Relaxed structures: ScNbO4

One point defect at a time was put into ScNbO4: Sc-on-Nb antisite; Sc interstitial. The perfect cell has 24 atoms. Its lattice was held, and the atoms relaxed.

A neutral Sc-on-Nb antisite in ScNbO4 (P2/c), 24-atom cell, spin-polarized, relaxed in PBEsol (Quantum ESPRESSO):
24
Lattice="-4.7592 0 5.0252 4.8561 0 5.1206 4.8076 5.6654 0.0477" pbc="T T T"
O 4.747 5.021 1.866
O 0.128 2.225 2.023
O 2.465 0.634 2.804
O 2.31 3.39 2.758
Nb 1.211 1.808 3.554
Sc 3.64 4.653 3.609
O -0.027 0.642 4.39
O 0.199 3.437 4.524
O 4.97 3.39 4.459
O -2.464 2.225 5.099
O 2.289 2.236 5.22
O 2.533 5.021 5.351
O 7.407 5.093 5.352
Sc -1.13 1.02 6.114
Sc 3.65 1.02 6.129
Nb 1.26 3.869 6.121
Sc 6.068 3.813 6.169
O 0.231 2.236 7.023
O 4.729 5.093 6.986
O 2.322 3.437 7.718
O 2.548 0.642 7.852
Nb 1.31 1.808 8.689
Sc 3.688 4.637 8.682
O 0.055 0.634 9.439

A neutral Sc interstitial in ScNbO4 (P2/c), 24-atom cell, spin-polarized, relaxed in PBEsol (Quantum ESPRESSO):
25
Lattice="-4.7592 0 5.0252 4.8561 0 5.1206 4.8076 5.6654 0.0477" pbc="T T T"
Sc 1.244 0.612 0.932
O 4.743 5.019 1.807
O 0.177 2.196 1.867
O 2.5 0.8 2.618
O 2.232 3.522 2.597
Nb 1.217 1.982 3.616
Sc 3.684 4.575 3.572
O 0.074 0.618 4.225
O 0.211 3.533 4.384
O 4.813 0.795 4.488
O 5.104 3.494 4.554
O 2.572 2.392 4.988
O -2.418 2.223 5.171
O 7.326 5.133 5.32
O 2.665 5.008 5.359
Sc -0.843 1.074 5.971
Nb 1.323 3.494 6.149
Nb 6.123 3.925 6.11
Sc 3.421 1.057 6.21
O 4.925 5.138 6.939
O -0.076 2.439 7.199
O 2.393 3.645 7.84
O 2.561 0.617 7.982
Nb 1.395 2.014 8.46
Sc 3.782 4.915 8.658
